Relaxed structures: Pt4NiSi5

In Pt4NiSi5, one Pt atom in 12 (site 2 of 4) was replaced by Pd or Au. All runs used one cell of 30 atoms, in which the atoms and the lattice relaxed.

Pd substituting for Pt (site 2 of 4) in Pt4NiSi5 (P3m1), 1 in 12, relaxed in PBE (VASP):
{"group": "P31m", "cell": {"a": 6.549, "c": 12.918}, "sites": [["Ni", "1a", 0, 0, 0.0389], ["Ni", "2b", "1/3", "2/3", 0.0386], ["Pd", "1a", 0, 0, 0.8462], ["Pt", "1a", 0, 0, 0.638], ["Pt", "2b", "1/3", "2/3", 0.6342], ["Pt", "2b", "1/3", "2/3", 0.8455], ["Pt", "3c", 0, 0.6657, 0.1572], ["Pt", "3c", 0, 0.6686, 0.3696], ["Si", "1a", 0, 0, 0.4441], ["Si", "2b", "1/3", "2/3", 0.4416], ["Si", "3c", 0, 0.3322, 0.233], ["Si", "3c", 0, 0.3352, 0.7528], ["Si", "3c", 0, 0.6671, 0.9647], ["Si", "3c", 0, 0.6677, 0.5604]]}

Au substituting for Pt (site 2 of 4) in Pt4NiSi5 (P3m1), 1 in 12, relaxed in PBE (VASP):
{"group": "P31m", "cell": {"a": 6.582, "c": 12.893}, "sites": [["Au", "1a", 0, 0, 0.8478], ["Ni", "1a", 0, 0, 0.0397], ["Ni", "2b", "1/3", "2/3", 0.04], ["Pt", "1a", 0, 0, 0.6377], ["Pt", "2b", "1/3", "2/3", 0.6333], ["Pt", "2b", "1/3", "2/3", 0.8457], ["Pt", "3c", 0, 0.6666, 0.1581], ["Pt", "3c", 0, 0.6681, 0.3705], ["Si", "1a", 0, 0, 0.4428], ["Si", "2b", "1/3", "2/3", 0.4407], ["Si", "3c", 0, 0.3331, 0.2332], ["Si", "3c", 0, 0.3448, 0.7481], ["Si", "3c", 0, 0.6586, 0.9664], ["Si", "3c", 0, 0.6687, 0.5611]]}
